Relaxed structures: MgNiTh2N4

Shear strain was applied to MgNiTh2N4 between [001] and [100]. The strain is the decrease of the right angle between them, in hundredths of a radian. Indices refer to the conventional cell of the ordered crystal (Pmm2). Only the atoms relaxed in the strained cells.

MgNiTh2N4 (Pmm2), relaxed in r2SCAN+SOC:
{"group": "Pmm2", "cell": {"a": 3.754, "b": 4.174, "c": 7.663}, "sites": [["Mg", "1d", 0.5, 0.5, 0.9521], ["N", "1b", 0, 0.5, 0.0878], ["N", "1b", 0, 0.5, 0.5377], ["N", "1c", 0.5, 0, 0.471], ["N", "1c", 0.5, 0, 0.9224], ["Ni", "1a", 0, 0, 0.0268], ["Th", "1a", 0, 0, 0.6576], ["Th", "1d", 0.5, 0.5, 0.3446]]}

MgNiTh2N4 (Pmm2), relaxed in HSE12s:
{"group": "Pmm2", "cell": {"a": 3.749, "b": 4.156, "c": 7.638}, "sites": [["Mg", "1d", 0.5, 0.5, 0.9524], ["N", "1b", 0, 0.5, 0.0869], ["N", "1b", 0, 0.5, 0.5381], ["N", "1c", 0.5, 0, 0.4705], ["N", "1c", 0.5, 0, 0.917], ["Ni", "1a", 0, 0, 0.0307], ["Th", "1a", 0, 0, 0.6577], ["Th", "1d", 0.5, 0.5, 0.3468]]}

MgNiTh2N4 (Pmm2), +1.5% shear strain between [001] and [100], relaxed in r2SCAN:
{"group": "Pm", "cell": {"a": 3.757, "b": 4.175, "c": 7.673, "beta": 90.86}, "sites": [["Mg", "1b", 0.5028, 0.5, 0.9527], ["N", "1a", 0.496, 0, 0.4711], ["N", "1a", 0.5007, 0, 0.923], ["N", "1b", 0.005, 0.5, 0.0869], ["N", "1b", 0.9995, 0.5, 0.5375], ["Ni", "1a", 0.0022, 0, 0.0266], ["Th", "1a", 0.0017, 0, 0.6577], ["Th", "1b", 0.4921, 0.5, 0.3447]]}

MgNiTh2N4 (Pmm2), +1.5% shear strain between [001] and [100], relaxed in PBEsol:
{"group": "Pm", "cell": {"a": 3.714, "b": 4.17, "c": 7.556, "beta": 90.86}, "sites": [["Mg", "1b", 0.5007, 0.5, 0.9458], ["N", "1a", 0.4974, 0, 0.4704], ["N", "1a", 0.4996, 0, 0.9243], ["N", "1b", 0.0011, 0.5, 0.5387], ["N", "1b", 0.0029, 0.5, 0.0895], ["Ni", "1a", 0.0006, 0, 0.0308], ["Th", "1a", 0.0028, 0, 0.6583], ["Th", "1b", 0.4948, 0.5, 0.3422]]}

MgNiTh2N4 (Pmm2), +1.5% shear strain between [001] and [100], relaxed in r2SCAN+SOC:
{"group": "Pm", "cell": {"a": 3.754, "b": 4.175, "c": 7.663, "beta": 90.86}, "sites": [["Mg", "1b", 0.503, 0.5, 0.9522], ["N", "1a", 0.4958, 0, 0.4711], ["N", "1a", 0.5008, 0, 0.9224], ["N", "1b", 0.0053, 0.5, 0.0875], ["N", "1b", 0.9993, 0.5, 0.5377], ["Ni", "1a", 0.0024, 0, 0.0267], ["Th", "1a", 0.0015, 0, 0.6577], ["Th", "1b", 0.4919, 0.5, 0.3448]]}

MgNiTh2N4 (Pmm2), +1.5% shear strain between [001] and [100], relaxed in HSE06:
{"group": "Pm", "cell": {"a": 3.757, "b": 4.161, "c": 7.626, "beta": 90.86}, "sites": [["Mg", "1b", 0.5029, 0.5, 0.9517], ["N", "1a", 0.4961, 0, 0.4715], ["N", "1a", 0.5006, 0, 0.9202], ["N", "1b", 0.0051, 0.5, 0.0869], ["N", "1b", 0.9996, 0.5, 0.5377], ["Ni", "1a", 0.002, 0, 0.0282], ["Th", "1a", 0.002, 0, 0.6578], ["Th", "1b", 0.4918, 0.5, 0.3461]]}

MgNiTh2N4 (Pmm2), +1.5% shear strain between [001] and [100], relaxed in HSE12s:
{"group": "Pm", "cell": {"a": 3.749, "b": 4.155, "c": 7.644, "beta": 90.86}, "sites": [["Mg", "1b", 0.5033, 0.5, 0.9526], ["N", "1a", 0.4957, 0, 0.4707], ["N", "1a", 0.5008, 0, 0.9169], ["N", "1b", 0.0054, 0.5, 0.0865], ["N", "1b", 0.9994, 0.5, 0.5381], ["Ni", "1a", 0.0024, 0, 0.0304], ["Th", "1a", 0.0018, 0, 0.6578], ["Th", "1b", 0.4913, 0.5, 0.347]]}

MgNiTh2N4 (Pmm2), +3% shear strain between [001] and [100], relaxed in r2SCAN:
{"group": "Pm", "cell": {"a": 3.758, "b": 4.175, "c": 7.673, "beta": 91.72}, "sites": [["Mg", "1b", 0.5054, 0.5, 0.9528], ["N", "1a", 0.4921, 0, 0.4714], ["N", "1a", 0.5012, 0, 0.9232], ["N", "1b", 0.0098, 0.5, 0.086], ["N", "1b", 0.9992, 0.5, 0.5375], ["Ni", "1a", 0.0042, 0, 0.0263], ["Th", "1a", 0.0036, 0, 0.6578], ["Th", "1b", 0.4845, 0.5, 0.345]]}

MgNiTh2N4 (Pmm2), +3% shear strain between [001] and [100], relaxed in PBEsol:
{"group": "Pm", "cell": {"a": 3.715, "b": 4.17, "c": 7.557, "beta": 91.72}, "sites": [["Mg", "1b", 0.5015, 0.5, 0.9459], ["N", "1a", 0.4947, 0, 0.4705], ["N", "1a", 0.4994, 0, 0.9244], ["N", "1b", 0.0021, 0.5, 0.5387], ["N", "1b", 0.0059, 0.5, 0.0889], ["Ni", "1a", 0.0013, 0, 0.0306], ["Th", "1a", 0.0055, 0, 0.6584], ["Th", "1b", 0.4895, 0.5, 0.3424]]}

MgNiTh2N4 (Pmm2), +3% shear strain between [001] and [100], relaxed in r2SCAN+SOC:
{"group": "Pm", "cell": {"a": 3.754, "b": 4.175, "c": 7.664, "beta": 91.72}, "sites": [["Mg", "1b", 0.5062, 0.5, 0.9524], ["N", "1a", 0.4914, 0, 0.4714], ["N", "1a", 0.5018, 0, 0.9224], ["N", "1b", 0.0108, 0.5, 0.0865], ["N", "1b", 0.9984, 0.5, 0.5378], ["Ni", "1a", 0.0051, 0, 0.0264], ["Th", "1a", 0.0029, 0, 0.658], ["Th", "1b", 0.4835, 0.5, 0.3452]]}

MgNiTh2N4 (Pmm2), +3% shear strain between [001] and [100], relaxed in HSE06:
{"group": "Pm", "cell": {"a": 3.757, "b": 4.161, "c": 7.627, "beta": 91.72}, "sites": [["Mg", "1b", 0.5058, 0.5, 0.9518], ["N", "1a", 0.492, 0, 0.4718], ["N", "1a", 0.5013, 0, 0.9203], ["N", "1b", 0.0103, 0.5, 0.086], ["N", "1b", 0.999, 0.5, 0.5377], ["Ni", "1a", 0.0042, 0, 0.0279], ["Th", "1a", 0.0039, 0, 0.6579], ["Th", "1b", 0.4835, 0.5, 0.3464]]}

MgNiTh2N4 (Pmm2), +3% shear strain between [001] and [100], relaxed in HSE12s:
{"group": "Pm", "cell": {"a": 3.75, "b": 4.155, "c": 7.644, "beta": 91.72}, "sites": [["Mg", "1b", 0.507, 0.5, 0.9527], ["N", "1a", 0.4908, 0, 0.4711], ["N", "1a", 0.5018, 0, 0.917], ["N", "1b", 0.0114, 0.5, 0.0854], ["N", "1b", 0.9982, 0.5, 0.5382], ["Ni", "1a", 0.0057, 0, 0.0301], ["Th", "1a", 0.0031, 0, 0.6581], ["Th", "1b", 0.482, 0.5, 0.3474]]}

MgNiTh2N4 (Pmm2), +4.5% shear strain between [001] and [100], relaxed in r2SCAN:
{"group": "Pm", "cell": {"a": 3.758, "b": 4.175, "c": 7.674, "beta": 92.58}, "sites": [["Mg", "1b", 0.5086, 0.5, 0.9531], ["N", "1a", 0.4876, 0, 0.4719], ["N", "1a", 0.5025, 0, 0.9232], ["N", "1b", 0.0155, 0.5, 0.0845], ["N", "1b", 0.998, 0.5, 0.5376], ["Ni", "1a", 0.0071, 0, 0.0258], ["Th", "1a", 0.0048, 0, 0.6582], ["Th", "1b", 0.476, 0.5, 0.3457]]}

MgNiTh2N4 (Pmm2), +4.5% shear strain between [001] and [100], relaxed in PBEsol:
{"group": "Pm", "cell": {"a": 3.715, "b": 4.17, "c": 7.558, "beta": 92.58}, "sites": [["Mg", "1b", 0.5027, 0.5, 0.946], ["N", "1a", 0.4917, 0, 0.4709], ["N", "1a", 0.4994, 0, 0.9247], ["N", "1b", 0.0028, 0.5, 0.5388], ["N", "1b", 0.0094, 0.5, 0.0879], ["Ni", "1a", 0.0025, 0, 0.0303], ["Th", "1a", 0.0078, 0, 0.6586], ["Th", "1b", 0.4838, 0.5, 0.3428]]}

MgNiTh2N4 (Pmm2), +4.5% shear strain between [001] and [100], relaxed in r2SCAN+SOC:
{"group": "Pm", "cell": {"a": 3.755, "b": 4.175, "c": 7.665, "beta": 92.58}, "sites": [["Mg", "1b", 0.5099, 0.5, 0.9526], ["N", "1a", 0.4864, 0, 0.472], ["N", "1a", 0.5034, 0, 0.9224], ["N", "1b", 0.017, 0.5, 0.0849], ["N", "1b", 0.9967, 0.5, 0.5379], ["Ni", "1a", 0.0085, 0, 0.0258], ["Th", "1a", 0.0037, 0, 0.6584], ["Th", "1b", 0.4745, 0.5, 0.3459]]}

MgNiTh2N4 (Pmm2), +4.5% shear strain between [001] and [100], relaxed in HSE06:
{"group": "Pm", "cell": {"a": 3.758, "b": 4.161, "c": 7.628, "beta": 92.58}, "sites": [["Mg", "1b", 0.5093, 0.5, 0.9521], ["N", "1a", 0.4873, 0, 0.4723], ["N", "1a", 0.5026, 0, 0.9205], ["N", "1b", 0.0162, 0.5, 0.0844], ["N", "1b", 0.9977, 0.5, 0.5378], ["Ni", "1a", 0.0071, 0, 0.0274], ["Th", "1a", 0.0051, 0, 0.6583], ["Th", "1b", 0.4746, 0.5, 0.3471]]}

MgNiTh2N4 (Pmm2), +4.5% shear strain between [001] and [100], relaxed in HSE12s:
{"group": "Pm", "cell": {"a": 3.75, "b": 4.155, "c": 7.645, "beta": 92.58}, "sites": [["Mg", "1b", 0.5111, 0.5, 0.953], ["N", "1a", 0.4856, 0, 0.4717], ["N", "1a", 0.5033, 0, 0.9172], ["N", "1b", 0.0179, 0.5, 0.0837], ["N", "1b", 0.9965, 0.5, 0.5383], ["Ni", "1a", 0.0094, 0, 0.0295], ["Th", "1a", 0.004, 0, 0.6585], ["Th", "1b", 0.4723, 0.5, 0.3481]]}
